HfTeH2 (R3m)

HfTeH2 was modelled from HfSH2 (R3m) by replacing S by Te.

How was it computed?
Structure relaxed by PBEsol in the program Quantum ESPRESSO. Relaxed separately: the hybrid HSE06 (VASP), the machine-learned potential PET-OMAD-S and r2SCAN (VASP).

Computing times, on virtual CPUs of a shared Intel Xeon server
Method | k-points | One run
PBEsol (Quantum ESPRESSO) | 11×11×11 | 93 s on 1 CPU
r2SCAN (VASP) | 11×11×11 | not given
TM (VASP) | 11×11×11 | not given
HSE12s (VASP) | 5×5×5 | not given
HSE06 (VASP) | 5×5×5 | not given
RPA@r2SCAN (VASP) | n/a | not given
PET-OMAD-S | n/a | under 1 s on 1 CPU
One run is the wall time to compute the 4-atom cell from scratch, at fixed geometry with those k-points, plus any analysis of its bands, orbitals and charges, which differs between methods. Semilocal runs correct the energies, forces and stresses of HSE12s (VASP) and HSE06 (VASP) for a coarse k-mesh, and a single run's time leaves them out. The RPA's time for a cell covers about twenty starts of its program, on the primitive cell and several k-meshes, which count as one run.

Spin-orbit coupling is left out of the properties listed below, though the crystal holds Te. The HSE06 k-mesh is coarse, which can put its gap about 0.05 eV off.

Where are the atoms?
The crystal is trigonal, R3m (No. 160, hexagonal axes), with a = 3.555 Å, c = 14.802 Å. Its sites are H 3a (0, 0, 0.3098), 3a (0, 0, 0.6113); Te 3a (0, 0, 0.7943); Hf 3a (0, 0, 0.9933).

What does the calculation predict?
Property | Method and value
Band gap (eV) | PBEsol gives 0.21, HSE06 gives 0.79, r2SCAN gives 0.56
Formation energy (eV/atom) | PBEsol gives −0.611, HSE06 gives −0.620, PET-OMAD-S gives −0.589, r2SCAN gives −0.598
Volume per atom (Å³) | PBEsol gives 13.50, HSE06 gives 13.55, PET-OMAD-S gives 13.24, r2SCAN gives 13.75
Bulk modulus (GPa) | PBEsol gives 99, PET-OMAD-S gives 93
Harmonic-mean electron mass (m_e) | HSE06 gives 0.272, r2SCAN gives 0.290
Harmonic-mean hole mass (m_e) | HSE06 gives 0.26, r2SCAN gives 0.27
Shear modulus (GPa) | PBEsol gives 64, PET-OMAD-S gives 79
Debye temperature from elasticity (K) | PBEsol gives 360, PET-OMAD-S gives 395
Highest TO phonon at Γ (cm⁻¹) | PBEsol gives 1286, PET-OMAD-S gives 1337

What is known of its stability?
At 0 K, PBEsol finds no imaginary vibration at the zone centre. The RPA's numerical error is about 5 meV per atom in a crystal with a clear gap and 15 in one without, or at times three times that, so it doesn't resolve smaller differences. In RPA@r2SCAN (VASP), at the PBEsol geometry and so with some strain energy, this crystal's formation energy from the elements is −0.542 eV/atom.